Relaxed structures from a DFT study of interstitial H in GaSb (F-43m)

They can include metastable forms and reference structures, such as a clean host or a free molecule. Learned potentials proposed many of the starting structures, and made any amorphous part.

A periodic cell (Ga64HSb64, charge +1), relaxed in r2SCAN+rVV10:
129
Lattice="-12.2093 0 12.2093 0 12.2093 12.2093 -12.2093 12.2093 0" pbc="T T T"
Ga -0.002 -0.002 0.002
Ga -3.053 3.05 0.002
Ga -3.028 6.1 3.074
Ga -15.262 12.205 3.056
Ga -9.162 12.227 3.071
Ga -12.21 15.261 3.058
H -6.917 8.536 3.864
Sb -4.561 4.555 4.569
Sb -10.687 10.678 4.573
Sb -13.731 13.73 4.578
Sb -7.863 7.382 4.825
Ga -15.262 9.156 6.105
Ga -18.31 12.205 6.105
Ga -12.206 12.207 6.107
Ga -6.119 12.228 6.111
Ga -15.246 15.247 6.113
Ga -9.16 15.263 6.11
Ga -12.2 18.305 6.111
Ga -6.025 6.03 6.179
Ga -9.245 9.184 6.199
Sb -13.735 10.683 7.628
Sb -7.621 10.68 7.64
Sb -16.786 13.732 7.63
Sb -10.68 13.733 7.63
Sb -13.73 16.784 7.632
Sb -7.639 4.554 7.656
Sb -10.733 7.614 7.685
Sb -4.561 7.644 7.654
Ga -18.308 9.161 9.146
Ga -9.162 18.304 9.148
Ga -12.209 3.051 9.159
Ga -9.156 6.1 9.176
Ga -12.235 9.168 9.185
Ga -6.105 9.155 9.176
Ga -15.254 12.209 9.153
Ga -9.157 12.208 9.157
Ga -3.053 12.208 9.161
Ga -18.298 15.249 9.168
Ga -12.207 15.253 9.157
Ga -6.108 15.261 9.16
Ga -15.246 18.302 9.165
Ga -12.207 21.361 9.157
Sb -10.685 4.574 10.69
Sb -13.736 7.622 10.686
Sb -7.63 7.629 10.69
Sb -16.784 10.683 10.678
Sb -10.679 10.684 10.685
Sb -4.574 10.685 10.688
Sb -19.851 13.749 10.671
Sb -13.733 13.734 10.683
Sb -7.628 13.732 10.682
Sb -16.784 16.789 10.686
Sb -10.682 16.785 10.68
Sb -13.732 19.841 10.685
Ga -12.208 6.104 12.214
Ga -15.241 9.163 12.19
Ga -9.157 9.156 12.212
Ga -18.297 12.244 12.172
Ga -12.205 12.209 12.205
Ga -6.106 12.206 12.211
Ga -9.163 15.248 12.198
Ga -21.366 15.261 12.216
Ga -15.253 15.261 12.206
Ga -18.31 18.311 12.212
Ga -12.21 18.304 12.201
Ga -6.123 18.31 12.187
Ga -15.261 21.36 12.211
Sb -13.734 4.576 13.736
Sb -16.747 7.596 13.698
Sb -10.68 7.63 13.736
Sb -19.879 10.744 13.671
Sb -13.729 10.684 13.734
Sb -7.629 10.682 13.736
Sb -22.896 13.736 13.738
Sb -16.784 13.742 13.735
Sb -10.68 13.732 13.736
Sb -4.575 13.732 13.734
Sb -19.839 16.79 13.736
Sb -13.733 16.79 13.735
Sb -7.618 16.767 13.721
Sb -16.787 19.84 13.737
Sb -10.696 19.853 13.724
Sb -13.737 22.894 13.734
Ga -18.048 9.444 14.998
Ga -15.22 12.246 15.249
Ga -12.214 15.251 15.248
Ga -9.223 18.241 15.194
Ga -12.199 9.16 15.258
Ga -9.155 12.204 15.259
Ga -6.104 15.243 15.262
Ga -18.309 15.269 15.258
Ga -21.364 18.314 15.263
Ga -15.262 18.311 15.26
Ga -18.313 21.364 15.262
Ga -12.222 21.363 15.264
Sb -13.714 7.631 16.789
Sb -16.72 10.744 16.829
Sb -10.679 10.684 16.789
Sb -19.837 13.749 16.787
Sb -7.629 13.729 16.788
Sb -13.719 13.752 16.799
Sb -22.889 16.788 16.787
Sb -16.786 16.79 16.789
Sb -10.703 16.764 16.799
Sb -19.838 19.84 16.788
Sb -13.739 19.838 16.788
Sb -16.787 22.891 16.788
Ga -15.231 9.137 18.322
Ga -12.203 12.205 18.313
Ga -9.153 15.246 18.313
Ga -15.266 15.262 18.315
Ga -18.314 18.313 18.314
Ga -12.223 18.31 18.316
Ga -21.363 21.362 18.312
Sb -13.73 10.689 19.846
Sb -16.788 13.737 19.847
Sb -10.684 13.735 19.843
Sb -19.837 16.787 19.839
Sb -13.74 16.784 19.844
Sb -22.891 19.841 19.84
Sb -16.786 19.84 19.838
Sb -19.84 22.893 19.837
Ga -9.154 12.205 21.361
Ga -15.265 18.313 21.366
Sb -13.735 13.737 22.894
Sb -16.786 16.786 22.893
Sb -19.839 19.84 22.871
Sb -22.896 22.899 22.889
Ga -21.37 21.347 24.388

A periodic cell (Ga64HSb64, charge +1), relaxed in r2SCAN+rVV10:
129
Lattice="-12.2093 0 12.2093 0 12.2093 12.2093 -12.2093 12.2093 0" pbc="T T T"
Sb -7.587 7.598 4.536
Sb -10.718 10.761 4.497
Sb -4.573 4.579 4.57
Sb -13.74 13.741 4.574
Ga -8.912 9.428 5.841
Ga -3.053 3.054 6.105
Ga -6.073 6.101 6.117
Ga -0.001 6.103 6.105
Ga -12.213 12.232 6.114
H -10.159 8.448 6.646
Sb -7.61 4.556 7.607
Sb -4.557 7.632 7.633
Sb -13.748 10.685 7.611
Sb -16.785 13.733 7.625
Sb -10.684 13.749 7.63
Sb -13.735 16.788 7.63
Sb -7.599 10.716 7.687
Sb -10.93 7.384 7.839
Ga -9.069 6.056 9.192
Ga -6.07 9.137 9.172
Ga -12.293 9.195 9.224
Ga 0 9.153 9.155
Ga -15.26 12.211 9.154
Ga -9.184 12.232 9.174
Ga -18.302 15.248 9.16
Ga -12.214 15.265 9.163
Ga -6.12 15.256 9.159
Ga -15.252 18.306 9.165
Ga -9.161 18.314 9.155
Sb -10.694 4.578 10.676
Sb -13.779 7.62 10.715
Sb -7.614 7.643 10.703
Sb -16.79 10.687 10.675
Sb -10.684 10.681 10.693
Sb -4.571 10.692 10.691
Sb -19.842 13.735 10.677
Sb -13.736 13.735 10.682
Sb -7.639 13.738 10.697
Sb -16.786 16.785 10.681
Sb -10.684 16.79 10.682
Sb -13.734 19.842 10.684
Ga -9.147 3.061 12.194
Ga -12.211 6.108 12.214
Ga -15.285 9.17 12.221
Ga -9.162 9.154 12.222
Ga -18.311 12.212 12.201
Ga -12.22 12.208 12.213
Ga -6.108 12.208 12.214
Ga -0.004 12.202 12.204
Ga -15.265 15.253 12.208
Ga -9.169 15.265 12.217
Ga -3.057 15.259 12.209
Ga -18.305 18.298 12.216
Ga -12.215 18.307 12.205
Ga -6.121 18.313 12.214
Ga -15.259 21.359 12.21
Sb -13.738 4.579 13.732
Sb -16.787 7.624 13.726
Sb -10.685 7.63 13.738
Sb -19.838 10.686 13.724
Sb -13.74 10.681 13.737
Sb -7.631 10.684 13.738
Sb -16.79 13.734 13.734
Sb -10.687 13.73 13.735
Sb -4.581 13.738 13.737
Sb -22.909 13.766 13.701
Sb -19.843 16.788 13.736
Sb -13.738 16.785 13.731
Sb -7.64 16.786 13.745
Sb -16.79 19.84 13.734
Sb -10.684 19.84 13.723
Sb -13.743 22.896 13.736
Ga -18.291 9.163 15.232
Ga -21.35 12.264 15.201
Ga -12.216 21.346 15.241
Ga -12.212 3.059 15.26
Ga -15.258 6.108 15.257
Ga -9.157 6.103 15.262
Ga -12.212 9.156 15.261
Ga -15.269 12.206 15.257
Ga -9.162 12.205 15.262
Ga -3.057 12.208 15.265
Ga -12.224 15.245 15.25
Ga -18.314 15.258 15.255
Ga -6.109 15.26 15.265
Ga -15.268 18.303 15.251
Ga -9.185 18.308 15.253
Ga -18.317 21.359 15.262
Sb -13.734 7.631 16.786
Sb -16.791 10.681 16.789
Sb -10.685 10.683 16.787
Sb -19.842 13.74 16.788
Sb -13.743 13.728 16.787
Sb -7.631 13.731 16.786
Sb -22.895 16.791 16.786
Sb -16.794 16.789 16.783
Sb -10.689 16.765 16.784
Sb -19.842 19.84 16.788
Sb -13.752 19.843 16.783
Sb -16.794 22.893 16.785
Ga -15.253 9.16 18.309
Ga -9.16 9.154 18.313
Ga -18.31 12.215 18.308
Ga -12.213 12.205 18.31
Ga -15.306 15.222 18.296
Ga -9.164 15.241 18.312
Ga -21.366 15.268 18.31
Ga -12.325 18.2 18.267
Ga -18.319 18.309 18.311
Ga -15.282 21.357 18.313
Ga -18.317 24.414 18.316
Sb -13.734 10.684 19.84
Sb -10.685 13.728 19.839
Sb -19.843 16.789 19.841
Sb -22.894 19.84 19.839
Sb -16.797 19.837 19.841
Sb -19.842 22.891 19.839
Sb -16.804 13.727 19.852
Sb -13.804 16.727 19.855
Ga -15.259 12.207 21.362
Ga -12.213 15.244 21.36
Ga -15.291 18.304 21.375
Ga -18.319 21.365 21.366
Ga -21.366 24.413 21.365
Sb -13.739 13.735 22.895
Sb -16.809 16.78 22.903
Sb -19.843 19.841 22.891
Sb -22.895 22.892 22.89
Ga -21.366 21.369 24.411

A periodic cell (Ga27HSb27, charge +1), relaxed in r2SCAN+rVV10:
55
Lattice="9.157 0 -9.157 0 9.157 -9.157 9.157 9.157 0" pbc="T T T"
Sb 10.661 10.693 -16.809
Sb 13.74 13.724 -16.801
Sb 16.781 16.778 -16.783
Ga 6.113 9.144 -15.254
Ga 12.103 9.137 -15.26
Ga 12.251 15.276 -15.279
Ga 18.29 15.245 -15.247
Sb 13.984 10.441 -13.91
Sb 10.682 13.748 -13.797
Sb 10.653 7.604 -13.705
Sb 7.625 10.681 -13.731
Sb 16.779 13.725 -13.705
Sb 13.739 16.793 -13.727
H 13.258 11.59 -12.736
Ga 6.112 6.127 -12.201
Ga 3.056 9.157 -12.202
Ga 9.137 9.153 -12.206
Ga 6.11 12.205 -12.201
Ga 9.193 15.231 -12.196
Ga 11.999 12.487 -11.936
Sb 10.684 4.579 -10.682
Sb 7.631 7.639 -10.659
Sb 13.745 7.606 -10.68
Sb 10.675 10.649 -10.652
Sb 4.58 10.684 -10.683
Sb 16.793 10.692 -10.678
Sb 7.649 13.721 -10.686
Sb 10.685 16.792 -10.68
Sb 13.783 13.825 -10.574
Ga 9.17 6.105 -9.154
Ga 3.057 12.202 -9.166
Ga 6.123 15.241 -9.159
Ga 9.141 18.292 -9.156
Ga 6.117 3.031 -9.126
Ga 3.03 6.16 -9.083
Ga 6.103 9.17 -9.147
Ga 12.258 9.152 -9.143
Ga 9.177 12.213 -9.148
Sb 7.636 4.592 -7.628
Sb 10.707 7.63 -7.644
Sb 4.591 7.669 -7.58
Sb 7.674 10.672 -7.65
Sb 13.744 10.685 -7.608
Sb 10.681 13.737 -7.603
Ga 6.18 12.232 -6.169
Ga 9.134 3.03 -6.11
Ga 3.058 3.051 -6.089
Ga 6.105 6.092 -6.09
Ga 9.19 9.144 -6.11
Sb 4.584 4.574 -4.571
Sb 7.695 7.579 -4.594
Sb 10.689 10.679 -4.576
Ga 0.016 3.041 -3.049
Ga 3.061 6.09 -3.049
Ga 6.222 9.04 -2.998

A periodic cell (Ga64HSb64, charge +1), relaxed in r2SCAN+rVV10:
129
Lattice="-12.2093 0 12.2093 0 12.2093 12.2093 -12.2093 12.2093 0" pbc="T T T"
Ga -3.049 3.05 0.001
Ga -6.104 6.104 0.003
Ga -9.154 9.156 0.003
Ga -12.207 12.208 0.003
Ga -6.1 3.05 3.055
Ga -9.153 6.109 3.057
Ga -12.208 9.154 3.057
Ga -15.258 12.205 3.055
Ga -9.153 12.208 3.054
Ga -12.205 15.259 3.055
Sb -4.574 4.579 4.58
Sb -7.623 7.634 4.58
Sb -10.679 10.683 4.579
Sb -13.734 13.737 4.58
Ga -9.152 3.047 6.113
Ga -12.21 6.114 6.122
Ga -6.1 6.103 6.106
Ga -9.152 9.16 6.101
Ga -18.313 12.205 6.107
Ga -12.203 12.208 6.096
Ga -15.257 15.26 6.106
Sb -7.623 4.576 7.633
Sb -10.674 7.639 7.642
Sb -4.56 7.623 7.626
Sb -13.745 10.697 7.617
Sb -7.579 10.67 7.596
Sb -16.788 13.738 7.629
Sb -10.681 13.733 7.627
Sb -13.728 16.786 7.63
Ga -12.284 9.117 9.127
Ga -9.064 12.245 9.082
Ga -12.208 3.051 9.16
Ga -9.154 6.092 9.161
Ga -6.075 9.148 9.155
Ga -21.363 12.207 9.162
Ga -15.283 12.192 9.151
Ga -18.311 15.258 9.164
Ga -12.178 15.282 9.151
Ga -6.104 15.264 9.165
Ga -15.249 18.308 9.162
Ga -12.205 21.365 9.161
Sb -10.427 10.449 10.484
Sb -13.767 13.775 10.638
Sb -10.678 4.575 10.687
Sb -13.747 7.618 10.709
Sb -7.576 7.583 10.671
Sb -16.796 10.683 10.686
Sb -4.568 10.682 10.685
Sb -19.837 13.736 10.687
Sb -7.622 13.737 10.704
Sb -16.781 16.785 10.685
Sb -10.676 16.804 10.689
Sb -13.732 19.84 10.686
H -11.234 11.561 11.596
Ga -12.203 6.09 12.213
Ga -15.28 9.156 12.205
Ga -18.315 12.211 12.216
Ga -6.086 12.206 12.211
Ga -21.362 15.257 12.215
Ga -15.272 15.274 12.224
Ga -9.15 15.283 12.204
Ga -18.283 18.288 12.233
Ga -12.209 18.319 12.218
Ga -15.255 21.362 12.215
Ga -9.047 9.057 12.269
Ga -12.458 12.491 12.487
Sb -13.734 4.577 13.74
Sb -16.788 7.629 13.74
Sb -10.678 7.614 13.743
Sb -19.837 10.684 13.739
Sb -7.613 10.695 13.745
Sb -22.89 13.736 13.74
Sb -16.787 13.736 13.741
Sb -4.573 13.738 13.741
Sb -19.836 16.784 13.741
Sb -13.736 16.796 13.742
Sb -7.625 16.791 13.745
Sb -16.781 19.842 13.745
Sb -10.679 19.842 13.741
Sb -13.732 22.893 13.74
Sb -13.761 10.646 13.783
Sb -10.639 13.809 13.82
Ga -15.256 6.104 15.263
Ga -12.173 9.149 15.285
Ga -18.311 9.16 15.264
Ga -15.271 12.219 15.284
Ga -9.148 12.188 15.289
Ga -18.312 15.259 15.27
Ga -12.224 15.309 15.317
Ga -21.354 18.305 15.274
Ga -15.26 18.316 15.274
Ga -18.31 21.359 15.273
Sb -13.726 7.63 16.786
Sb -16.779 10.683 16.789
Sb -10.675 10.683 16.814
Sb -19.837 13.734 16.792
Sb -13.737 13.743 16.806
Sb -7.627 13.738 16.791
Sb -22.887 16.785 16.79
Sb -16.786 16.789 16.792
Sb -10.67 16.811 16.817
Sb -19.835 19.838 16.793
Sb -13.73 19.842 16.797
Sb -16.787 22.893 16.79
Ga -15.248 9.156 18.313
Ga -18.284 12.22 18.299
Ga -12.21 12.213 18.326
Ga -21.358 15.262 18.316
Ga -15.265 15.27 18.328
Ga -24.41 18.312 18.314
Ga -18.311 18.309 18.318
Ga -21.354 21.356 18.325
Ga -15.269 21.358 18.313
Sb -13.732 10.683 19.844
Sb -16.786 13.741 19.85
Sb -10.679 13.738 19.846
Sb -19.836 16.785 19.844
Sb -13.732 16.794 19.848
Sb -22.89 19.839 19.844
Sb -16.786 19.839 19.844
Sb -19.836 22.894 19.844
Ga -15.256 12.21 21.368
Ga -21.356 18.317 21.364
Ga -15.268 18.31 21.369
Ga -18.315 21.359 21.366
Sb -13.732 13.737 22.895
Sb -16.787 16.788 22.899
Sb -19.837 19.841 22.897
Sb -22.889 22.893 22.896

A periodic cell (Ga27HSb27, charge -1), relaxed in r2SCAN+rVV10:
55
Lattice="9.157 0 -9.157 0 9.157 -9.157 9.157 9.157 0" pbc="T T T"
Ga 12.219 12.212 -18.299
Sb 10.665 10.629 -16.859
Sb 13.763 13.742 -16.801
Sb 16.804 16.835 -16.798
Ga 9.146 12.126 -15.298
Ga 12.183 15.195 -15.285
Ga 15.154 18.099 -15.167
Sb 10.697 7.631 -13.754
Sb 7.584 10.62 -13.792
Sb 13.753 10.669 -13.752
Sb 10.65 13.659 -13.786
Sb 16.807 13.74 -13.766
Sb 13.561 16.618 -13.559
Ga 9.162 15.206 -12.255
Ga 9.156 9.167 -12.238
Ga 6.154 12.208 -12.238
Ga 12.223 12.205 -12.232
Ga 18.305 12.218 -12.216
Ga 15.296 15.201 -12.188
H 12.268 15.674 -12.194
Sb 10.859 16.639 -10.85
Sb 10.705 4.577 -10.7
Sb 7.651 7.618 -10.703
Sb 13.76 7.637 -10.689
Sb 16.857 10.64 -10.666
Sb 4.619 10.734 -10.677
Sb 10.702 10.669 -10.705
Sb 7.644 13.738 -10.687
Sb 13.771 13.675 -10.674
Ga 9.264 18.126 -9.273
Ga 3.104 6.049 -9.154
Ga 9.173 6.09 -9.166
Ga 6.115 9.138 -9.18
Ga 12.237 9.171 -9.153
Ga 15.285 12.138 -9.164
Ga 9.179 12.195 -9.176
Ga 6.143 15.275 -9.15
Sb 7.644 4.552 -7.652
Sb 4.592 7.621 -7.641
Sb 10.708 7.618 -7.645
Sb 13.79 10.632 -7.591
Sb 7.648 10.664 -7.649
Sb 10.689 13.737 -7.641
Ga 6.132 6.092 -6.125
Ga 9.184 9.14 -6.112
Ga 3.058 9.166 -6.134
Ga 6.122 12.194 -6.12
Ga 12.243 12.213 -6.147
Ga 9.158 15.275 -6.139
Sb 4.598 4.578 -4.592
Sb 7.646 7.622 -4.587
Sb 10.678 10.74 -4.618
Ga 3.058 0.134 -3.06
Ga 3.076 6.114 -3.064
Ga 6.138 9.17 -3.054

A periodic cell (Ga27HSb27, charge +1), relaxed in HSE06:
55
Lattice="9.157 0 -9.157 0 9.157 -9.157 9.157 9.157 0" pbc="T T T"
Sb 10.937 10.445 -16.997
Sb 13.757 13.735 -16.768
Sb 16.785 16.772 -16.768
H 10.186 11.566 -15.889
Sb 10.707 7.614 -13.733
Sb 7.63 10.654 -13.705
Sb 13.773 10.698 -13.732
Sb 16.811 13.742 -13.74
Sb 10.754 13.815 -13.652
Sb 13.761 16.798 -13.728
Ga 6.137 6.11 -12.216
Ga 3.074 9.169 -12.214
Ga 9.214 9.156 -12.2
Ga 6.135 12.221 -12.207
Ga 12.242 12.19 -12.185
Ga 9.161 15.306 -12.16
Sb 10.701 4.571 -10.694
Sb 7.669 7.633 -10.697
Sb 13.749 7.626 -10.683
Sb 4.641 10.672 -10.71
Sb 10.707 10.69 -10.669
Sb 16.788 10.7 -10.71
Sb 7.65 13.743 -10.669
Sb 13.761 13.754 -10.69
Sb 10.722 16.814 -10.659
Ga 9.209 6.123 -9.172
Ga 18.235 9.12 -9.193
Ga 6.155 9.153 -9.162
Ga 12.232 9.15 -9.159
Ga 9.178 12.214 -9.152
Ga 15.254 12.19 -9.169
Ga 6.108 15.256 -9.154
Ga 3.073 6.095 -9.15
Sb 7.619 4.615 -7.692
Sb 4.638 7.605 -7.649
Sb 10.703 7.645 -7.628
Sb 7.659 10.685 -7.633
Sb 13.74 10.687 -7.633
Sb 10.706 13.735 -7.631
Ga 3.071 3.055 -6.102
Ga 0.027 6.096 -6.109
Ga 6.134 6.1 -6.092
Ga 12.238 6.132 -6.113
Ga 9.179 9.163 -6.103
Ga 15.262 9.163 -6.118
Ga 6.143 12.206 -6.109
Ga 3.168 9.069 -6.045
Ga 8.933 3.349 -5.835
Sb 4.604 4.574 -4.582
Sb 7.655 7.638 -4.58
Sb 10.705 10.687 -4.583
Ga 0.024 3.051 -3.068
Ga 3.082 6.091 -3.051
Ga 6.116 9.138 -3.053
Ga 3.156 3.085 -0.074

A periodic cell (Ga27HSb27, net moment 1 μB), relaxed in HSE06:
55
Lattice="9.157 0 -9.157 0 9.157 -9.157 9.157 9.157 0" pbc="T T T"
Sb 11.119 10.317 -17.179
Sb 13.775 13.77 -16.766
Sb 16.808 16.812 -16.765
H 9.941 11.306 -16.012
Ga 6.123 9.185 -15.245
Ga 12.233 15.289 -15.249
Sb 10.691 7.652 -13.725
Sb 7.609 10.704 -13.675
Sb 13.773 10.701 -13.723
Sb 10.723 13.772 -13.708
Sb 16.811 13.755 -13.731
Sb 13.761 16.809 -13.723
Ga 6.13 6.118 -12.2
Ga 3.065 9.162 -12.193
Ga 9.178 9.183 -12.19
Ga 6.105 12.202 -12.18
Ga 12.235 12.22 -12.197
Ga 9.176 15.255 -12.207
Sb 10.692 4.61 -10.69
Sb 7.655 7.648 -10.675
Sb 13.756 7.646 -10.673
Sb 4.604 10.686 -10.678
Sb 10.708 10.705 -10.668
Sb 16.808 10.704 -10.686
Sb 7.642 13.746 -10.681
Sb 13.763 13.748 -10.675
Sb 10.698 16.759 -10.707
Ga 9.171 12.227 -9.151
Ga 6.13 3.066 -9.144
Ga 3.074 6.114 -9.148
Ga 9.182 6.129 -9.143
Ga 6.122 9.161 -9.142
Ga 12.237 9.176 -9.147
Ga 6.139 15.284 -9.148
Sb 7.643 4.612 -7.63
Sb 4.638 7.599 -7.62
Sb 10.708 7.655 -7.621
Sb 7.655 10.692 -7.628
Sb 13.756 10.706 -7.619
Sb 10.705 13.744 -7.626
Ga 3.076 3.072 -6.09
Ga 0.028 6.113 -6.103
Ga 6.136 6.094 -6.094
Ga 3.163 9.089 -6.052
Ga 9.176 9.169 -6.092
Ga 6.139 12.216 -6.102
Ga 9.03 3.187 -5.939
Sb 4.607 4.588 -4.561
Sb 7.655 7.634 -4.574
Sb 10.709 10.694 -4.573
Ga 0.027 3.061 -3.056
Ga 3.075 6.126 -3.052
Ga 6.133 9.156 -3.045
Ga 3.149 3.137 -0.063
Ga 9.14 9.099 -0.068

A periodic cell (Ga27HSb27, charge -1), relaxed in HSE06:
55
Lattice="9.157 0 -9.157 0 9.157 -9.157 9.157 9.157 0" pbc="T T T"
Ga 15.246 15.258 -18.251
Ga 12.129 12.123 -18.226
Sb 10.449 10.491 -17.016
Sb 13.688 13.706 -16.788
Sb 16.738 16.751 -16.665
Ga 12.116 9.271 -15.353
Ga 9.245 12.13 -15.336
Ga 9.192 6.119 -15.199
Ga 6.128 9.199 -15.182
Ga 15.254 12.237 -15.244
Ga 12.231 15.259 -15.236
Sb 13.695 10.702 -13.773
Sb 10.681 13.713 -13.772
Sb 10.726 7.681 -13.72
Sb 7.674 10.742 -13.702
Sb 16.805 13.742 -13.709
Sb 13.758 16.804 -13.707
Ga 9.211 3.107 -12.179
Ga 6.133 6.12 -12.178
Ga 12.245 6.169 -12.16
Ga 3.127 9.2 -12.181
Ga 9.181 9.178 -12.188
Ga 15.252 9.255 -12.217
Ga 12.224 12.238 -12.214
Ga 6.156 12.263 -12.156
Ga 9.215 15.264 -12.215
Sb 7.658 7.653 -10.654
Sb 10.71 10.714 -10.659
Sb 16.776 10.791 -10.69
Sb 13.758 13.743 -10.662
Sb 10.799 16.757 -10.721
Sb 10.739 4.611 -10.64
Sb 13.786 7.689 -10.645
Sb 4.612 10.741 -10.638
Sb 7.673 13.791 -10.635
Ga 6.132 3.109 -9.101
Ga 3.113 6.12 -9.117
Ga 9.184 6.12 -9.127
Ga 6.126 9.178 -9.13
Ga 12.237 9.188 -9.124
Ga 9.186 12.233 -9.126
Sb 7.67 4.613 -7.57
Sb 4.593 7.683 -7.584
Sb 10.711 7.658 -7.601
Sb 7.652 10.715 -7.6
Sb 13.769 10.714 -7.587
Sb 10.717 13.766 -7.595
Ga 3.1 3.097 -6.055
Ga 6.149 6.17 -6.062
Ga 9.189 9.188 -6.076
Sb 4.622 4.638 -4.53
Sb 7.668 7.691 -4.526
Sb 10.726 10.714 -4.543
H 7.711 7.614 -1.443
Ga 8.625 8.6 -0.521

A periodic cell (Ga27HSb27, charge +1), relaxed in DD-RSH-CAM:
55
Lattice="9.157 0 -9.157 0 9.157 -9.157 9.157 9.157 0" pbc="T T T"
Sb 10.944 10.429 -17.009
Sb 13.758 13.737 -16.766
Sb 16.778 16.768 -16.764
H 10.206 11.575 -15.87
Sb 10.704 7.61 -13.731
Sb 7.633 10.651 -13.708
Sb 13.777 10.699 -13.73
Sb 16.81 13.741 -13.741
Sb 13.761 16.799 -13.726
Sb 10.758 13.82 -13.646
Ga 6.138 6.11 -12.218
Ga 9.216 9.158 -12.2
Ga 6.135 12.218 -12.206
Ga 12.244 12.189 -12.183
Ga 9.161 15.313 -12.154
Sb 10.699 4.571 -10.696
Sb 7.669 7.633 -10.7
Sb 13.747 7.625 -10.684
Sb 4.637 10.669 -10.706
Sb 10.707 10.691 -10.668
Sb 16.783 10.703 -10.716
Sb 7.649 13.742 -10.67
Sb 13.762 13.757 -10.692
Sb 10.725 16.822 -10.651
Ga 3.071 6.093 -9.15
Ga 9.211 6.126 -9.174
Ga 12.231 9.15 -9.16
Ga 18.222 9.119 -9.193
Ga 6.157 9.152 -9.163
Ga 9.177 12.215 -9.153
Ga 15.249 12.188 -9.171
Ga 6.106 15.256 -9.157
Sb 7.62 4.613 -7.701
Sb 4.637 7.606 -7.654
Sb 10.703 7.646 -7.628
Sb 7.66 10.685 -7.634
Sb 13.737 10.687 -7.632
Sb 10.705 13.734 -7.63
Ga 3.07 3.056 -6.101
Ga 0.026 6.095 -6.109
Ga 6.135 6.098 -6.095
Ga 12.239 6.135 -6.112
Ga 9.179 9.164 -6.103
Ga 15.259 9.164 -6.117
Ga 6.145 12.207 -6.111
Ga 3.17 9.065 -6.038
Ga 8.938 3.351 -5.838
Sb 4.606 4.572 -4.583
Sb 7.656 7.636 -4.583
Sb 10.704 10.688 -4.584
Ga 3.072 0.014 -3.058
Ga 0.022 3.052 -3.07
Ga 3.082 6.089 -3.051
Ga 6.115 9.133 -3.055
Ga 3.155 3.09 -0.072

A periodic cell (Ga27HSb27, net moment 1 μB), relaxed in DD-RSH-CAM:
55
Lattice="9.157 0 -9.157 0 9.157 -9.157 9.157 9.157 0" pbc="T T T"
Sb 11.12 10.317 -17.179
Sb 13.777 13.773 -16.762
Sb 16.806 16.813 -16.761
H 9.959 11.284 -16.03
Ga 12.234 15.292 -15.25
Ga 6.121 9.186 -15.244
Sb 10.687 7.652 -13.723
Sb 7.612 10.701 -13.678
Sb 13.774 10.704 -13.721
Sb 10.73 13.77 -13.711
Sb 16.81 13.754 -13.731
Sb 13.761 16.81 -13.721
Ga 6.13 6.119 -12.2
Ga 3.064 9.162 -12.19
Ga 9.178 9.183 -12.188
Ga 6.104 12.2 -12.18
Ga 12.236 12.22 -12.194
Ga 9.176 15.252 -12.21
Sb 10.687 4.613 -10.693
Sb 7.654 7.649 -10.674
Sb 13.756 7.645 -10.673
Sb 4.598 10.687 -10.672
Sb 10.708 10.706 -10.667
Sb 16.806 10.707 -10.687
Sb 7.641 13.745 -10.682
Sb 13.763 13.75 -10.675
Sb 10.695 16.76 -10.704
Ga 9.17 12.228 -9.151
Ga 6.128 3.065 -9.145
Ga 3.074 6.115 -9.148
Ga 9.183 6.133 -9.144
Ga 6.119 9.161 -9.142
Ga 12.237 9.176 -9.147
Ga 6.14 15.285 -9.147
Sb 7.647 4.609 -7.635
Sb 4.635 7.601 -7.617
Sb 10.709 7.657 -7.621
Sb 7.656 10.691 -7.629
Sb 13.755 10.707 -7.619
Sb 10.706 13.744 -7.627
Ga 3.076 3.073 -6.089
Ga 0.028 6.112 -6.103
Ga 6.139 6.091 -6.094
Ga 9.176 9.169 -6.091
Ga 6.14 12.215 -6.103
Ga 3.16 9.091 -6.045
Ga 9.039 3.18 -5.946
Sb 4.607 4.588 -4.56
Sb 7.655 7.635 -4.573
Sb 10.711 10.693 -4.574
Ga 0.027 3.061 -3.058
Ga 3.074 6.126 -3.053
Ga 6.132 9.156 -3.045
Ga 3.145 3.147 -0.059
Ga 9.133 9.102 -0.065

A periodic cell (Ga27HSb27, charge -1), relaxed in DD-RSH-CAM:
55
Lattice="9.157 0 -9.157 0 9.157 -9.157 9.157 9.157 0" pbc="T T T"
Ga 12.117 12.112 -18.208
Ga 15.259 15.269 -18.25
Sb 10.418 10.458 -17.048
Sb 13.692 13.71 -16.796
Sb 16.746 16.761 -16.655
Ga 12.104 9.288 -15.364
Ga 9.262 12.118 -15.349
Ga 9.197 6.12 -15.197
Ga 6.125 9.205 -15.179
Ga 15.249 12.237 -15.244
Ga 12.23 15.254 -15.236
Sb 13.7 10.691 -13.767
Sb 10.671 13.716 -13.77
Sb 10.733 7.688 -13.723
Sb 7.679 10.749 -13.706
Sb 16.805 13.741 -13.711
Sb 13.758 16.801 -13.707
Ga 9.215 3.11 -12.178
Ga 6.135 6.119 -12.176
Ga 12.247 6.168 -12.162
Ga 3.129 9.205 -12.183
Ga 9.181 9.18 -12.19
Ga 15.267 9.255 -12.201
Ga 12.224 12.239 -12.218
Ga 6.154 12.26 -12.157
Ga 9.218 15.276 -12.202
Sb 7.661 7.655 -10.651
Sb 10.712 10.716 -10.661
Sb 16.787 10.802 -10.679
Sb 13.757 13.743 -10.662
Sb 10.809 16.769 -10.712
Sb 10.747 4.608 -10.635
Sb 13.789 7.688 -10.643
Sb 4.606 10.747 -10.632
Sb 7.674 13.794 -10.637
Ga 6.132 3.112 -9.096
Ga 3.114 6.121 -9.113
Ga 9.185 6.115 -9.125
Ga 6.123 9.18 -9.129
Ga 12.236 9.187 -9.126
Ga 9.183 12.234 -9.129
Sb 7.675 4.608 -7.562
Sb 4.589 7.689 -7.577
Sb 10.712 7.657 -7.6
Sb 7.651 10.716 -7.599
Sb 13.765 10.714 -7.59
Sb 10.713 13.765 -7.598
Ga 3.096 3.095 -6.059
Ga 6.148 6.169 -6.061
Ga 9.187 9.187 -6.076
Sb 4.62 4.633 -4.533
Sb 7.669 7.69 -4.522
Sb 10.722 10.714 -4.546
H 7.692 7.592 -1.463
Ga 8.614 8.592 -0.531
